Relaxed structures: LaZnPO

In LaZnPO, every Zn atom was replaced by Mg, Ca, Cu or Cd. Each began in the structure of LaZnPO, and the atoms and the lattice relaxed within its symmetry.

LaCaPO (R-3m), relaxed in PBEsol (VASP):
{"group": "R-3m", "cell": {"a": 4.345, "c": 32.476}, "sites": [["Ca", "6c", 0, 0, 0.2992], ["La", "6c", 0, 0, 0.1232], ["O", "6c", 0, 0, 0.1935], ["P", "6c", 0, 0, 0.3959]]}

LaCuPO (R-3m), relaxed in PBEsol (VASP):
{"group": "R-3m", "cell": {"a": 3.898, "c": 31.104}, "sites": [["Cu", "6c", 0, 0, 0.3067], ["La", "6c", 0, 0, 0.1163], ["O", "6c", 0, 0, 0.1951], ["P", "6c", 0, 0, 0.3804]]}

LaCdPO (R-3m), held on the lattice of LaZnPO, relaxed in r2SCAN (VASP):
{"group": "R-3m", "cell": {"a": 4.027, "c": 31.538}, "sites": [["Cd", "6c", 0, 0, 0.3038], ["La", "6c", 0, 0, 0.1196], ["O", "6c", 0, 0, 0.1943], ["P", "6c", 0, 0, 0.3913]]}

LaCdPO (R-3m), held on the lattice of LaZnPO, relaxed in PBEsol (VASP):
{"group": "R-3m", "cell": {"a": 3.996, "c": 31.121}, "sites": [["Cd", "6c", 0, 0, 0.3039], ["La", "6c", 0, 0, 0.1194], ["O", "6c", 0, 0, 0.1945], ["P", "6c", 0, 0, 0.3918]]}
